Relaxed structures: Rb2CaZnF6

In Rb2CaZnF6, one F atom in 24 was replaced by O, S or Br. All runs used one cell of 40 atoms, in which the atoms and the lattice relaxed.

Rb2CaZnF6 (Fm-3m), relaxed in r2SCAN (our DFT code):
{"group": "Fm-3m", "cell": {"a": 8.539}, "sites": [["Ca", "4a", 0, 0, 0], ["F", "24e", 0, 0, 0.2612], ["Rb", "8c", 0.25, 0.25, 0.25], ["Zn", "4b", 0, 0, 0.5]]}

Rb2CaZnF6 (Fm-3m), relaxed in vdW-DF3-opt1 (Quantum ESPRESSO):
{"group": "Fm-3m", "cell": {"a": 8.507}, "sites": [["Ca", "4a", 0, 0, 0], ["F", "24e", 0, 0, 0.2602], ["Rb", "8c", 0.25, 0.25, 0.25], ["Zn", "4b", 0, 0, 0.5]]}

O substituting for F in Rb2CaZnF6 (Fm-3m), 1 in 24, spin-polarized, relaxed in r2SCAN (our DFT code):
{"group": "P4mm", "cell": {"a": 8.557, "c": 8.541}, "sites": [["Ca", "1a", 0, 0, 0.0009], ["Ca", "1b", 0.5, 0.5, 0.0054], ["Ca", "2c", 0, 0.5, 0.4996], ["F", "1a", 0, 0, 0.2617], ["F", "1a", 0, 0, 0.7394], ["F", "1b", 0.5, 0.5, 0.2657], ["F", "2c", 0, 0.5, 0.238], ["F", "2c", 0, 0.5, 0.7615], ["F", "4e", 0, 0.2385, 0.5006], ["F", "4e", 0, 0.2611, 0.9998], ["F", "4f", 0.239, 0.5, 0.0001], ["F", "4f", 0.2589, 0.5, 0.4967], ["O", "1b", 0.5, 0.5, 0.733], ["Rb", "4d", 0.2483, 0.2483, 0.7501], ["Rb", "4d", 0.2498, 0.2498, 0.251], ["Zn", "1a", 0, 0, 0.5002], ["Zn", "1b", 0.5, 0.5, 0.5027], ["Zn", "2c", 0, 0.5, 0]]}

O substituting for F in Rb2CaZnF6 (Fm-3m), 1 in 24, spin-polarized, relaxed in PBEsol (our DFT code):
{"group": "P4mm", "cell": {"a": 8.546, "c": 8.513}, "sites": [["Ca", "1a", 0, 0, 0.0009], ["Ca", "1b", 0.5, 0.5, 0.0048], ["Ca", "2c", 0, 0.5, 0.4996], ["F", "1a", 0, 0, 0.2612], ["F", "1a", 0, 0, 0.74], ["F", "1b", 0.5, 0.5, 0.2659], ["F", "2c", 0, 0.5, 0.2385], ["F", "2c", 0, 0.5, 0.7609], ["F", "4e", 0, 0.2392, 0.5006], ["F", "4e", 0, 0.2604, 0.9998], ["F", "4f", 0.2398, 0.5, 0.9998], ["F", "4f", 0.2579, 0.5, 0.4964], ["O", "1b", 0.5, 0.5, 0.7328], ["Rb", "4d", 0.2485, 0.2485, 0.7502], ["Rb", "4d", 0.2498, 0.2498, 0.2512], ["Zn", "1a", 0, 0, 0.5003], ["Zn", "1b", 0.5, 0.5, 0.5041], ["Zn", "2c", 0, 0.5, 0.9999]]}

S substituting for F in Rb2CaZnF6 (Fm-3m), 1 in 24, spin-polarized, relaxed in r2SCAN (our DFT code):
{"group": "P4mm", "cell": {"a": 8.561, "c": 8.828}, "sites": [["Ca", "1a", 0, 0, 0.0078], ["Ca", "1b", 0.5, 0.5, 0.023], ["Ca", "2c", 0, 0.5, 0.4989], ["F", "1a", 0, 0, 0.2639], ["F", "1a", 0, 0, 0.7469], ["F", "1b", 0.5, 0.5, 0.262], ["F", "2c", 0, 0.5, 0.239], ["F", "2c", 0, 0.5, 0.7615], ["F", "4e", 0, 0.2362, 0.5057], ["F", "4e", 0, 0.2606, 0.0006], ["F", "4f", 0.2369, 0.5, 0.0081], ["F", "4f", 0.2552, 0.5, 0.4734], ["Rb", "4d", 0.2364, 0.2364, 0.7558], ["Rb", "4d", 0.2475, 0.2475, 0.2521], ["S", "1b", 0.5, 0.5, 0.728], ["Zn", "1a", 0, 0, 0.5016], ["Zn", "1b", 0.5, 0.5, 0.4786], ["Zn", "2c", 0, 0.5, 0.0036]]}

S substituting for F in Rb2CaZnF6 (Fm-3m), 1 in 24, spin-polarized, relaxed in PBEsol (our DFT code):
{"group": "P4mm", "cell": {"a": 8.545, "c": 8.803}, "sites": [["Ca", "1a", 0, 0, 0.0081], ["Ca", "1b", 0.5, 0.5, 0.0219], ["Ca", "2c", 0, 0.5, 0.499], ["F", "1a", 0, 0, 0.2636], ["F", "1a", 0, 0, 0.7481], ["F", "1b", 0.5, 0.5, 0.261], ["F", "2c", 0, 0.5, 0.2393], ["F", "2c", 0, 0.5, 0.7609], ["F", "4e", 0, 0.2369, 0.5064], ["F", "4e", 0, 0.26, 0.0005], ["F", "4f", 0.2379, 0.5, 0.0072], ["F", "4f", 0.2542, 0.5, 0.4726], ["Rb", "4d", 0.2369, 0.2369, 0.7565], ["Rb", "4d", 0.2476, 0.2476, 0.2528], ["S", "1b", 0.5, 0.5, 0.7272], ["Zn", "1a", 0, 0, 0.5024], ["Zn", "1b", 0.5, 0.5, 0.4785], ["Zn", "2c", 0, 0.5, 0.0033]]}

Br substituting for F in Rb2CaZnF6 (Fm-3m), 1 in 24, relaxed in r2SCAN (our DFT code):
{"group": "P4mm", "cell": {"a": 8.538, "c": 8.95}, "sites": [["Br", "1b", 0.5, 0.5, 0.7295], ["Ca", "1a", 0, 0, 0.0096], ["Ca", "1b", 0.5, 0.5, 0.0234], ["Ca", "2c", 0, 0.5, 0.4988], ["F", "1a", 0, 0, 0.2638], ["F", "1a", 0, 0, 0.75], ["F", "1b", 0.5, 0.5, 0.2564], ["F", "2c", 0, 0.5, 0.2405], ["F", "2c", 0, 0.5, 0.7604], ["F", "4e", 0, 0.2357, 0.5063], ["F", "4e", 0, 0.2609, 0.0017], ["F", "4f", 0.2362, 0.5, 0.0107], ["F", "4f", 0.2571, 0.5, 0.469], ["Rb", "4d", 0.2336, 0.2336, 0.7575], ["Rb", "4d", 0.2473, 0.2473, 0.2516], ["Zn", "1a", 0, 0, 0.5007], ["Zn", "1b", 0.5, 0.5, 0.4689], ["Zn", "2c", 0, 0.5, 0.0055]]}

Br substituting for F in Rb2CaZnF6 (Fm-3m), 1 in 24, relaxed in PBEsol (our DFT code):
{"group": "P4mm", "cell": {"a": 8.517, "c": 8.936}, "sites": [["Br", "1b", 0.5, 0.5, 0.7285], ["Ca", "1a", 0, 0, 0.0101], ["Ca", "1b", 0.5, 0.5, 0.0224], ["Ca", "2c", 0, 0.5, 0.4989], ["F", "1a", 0, 0, 0.2634], ["F", "1a", 0, 0, 0.7516], ["F", "1b", 0.5, 0.5, 0.255], ["F", "2c", 0, 0.5, 0.241], ["F", "2c", 0, 0.5, 0.7595], ["F", "4e", 0, 0.2364, 0.5073], ["F", "4e", 0, 0.2603, 0.0015], ["F", "4f", 0.237, 0.5, 0.01], ["F", "4f", 0.2563, 0.5, 0.468], ["Rb", "4d", 0.2337, 0.2337, 0.7585], ["Rb", "4d", 0.2475, 0.2475, 0.2522], ["Zn", "1a", 0, 0, 0.5013], ["Zn", "1b", 0.5, 0.5, 0.4684], ["Zn", "2c", 0, 0.5, 0.0054]]}

Br substituting for F in Rb2CaZnF6 (Fm-3m), 1 in 24, relaxed in vdW-DF3-opt1 (Quantum ESPRESSO):
{"group": "P4mm", "cell": {"a": 8.504, "c": 8.902}, "sites": [["Br", "1b", 0.5, 0.5, 0.7303], ["Ca", "1a", 0, 0, 0.0092], ["Ca", "1b", 0.5, 0.5, 0.0234], ["Ca", "2c", 0, 0.5, 0.4992], ["F", "1a", 0, 0, 0.2626], ["F", "1a", 0, 0, 0.7505], ["F", "1b", 0.5, 0.5, 0.2562], ["F", "2c", 0, 0.5, 0.2415], ["F", "2c", 0, 0.5, 0.7591], ["F", "4e", 0, 0.2369, 0.5065], ["F", "4e", 0, 0.2599, 0.0011], ["F", "4f", 0.2375, 0.5, 0.0105], ["F", "4f", 0.256, 0.5, 0.4695], ["Rb", "4d", 0.234, 0.234, 0.7572], ["Rb", "4d", 0.2472, 0.2472, 0.2519], ["Zn", "1a", 0, 0, 0.501], ["Zn", "1b", 0.5, 0.5, 0.4701], ["Zn", "2c", 0, 0.5, 0.0052]]}
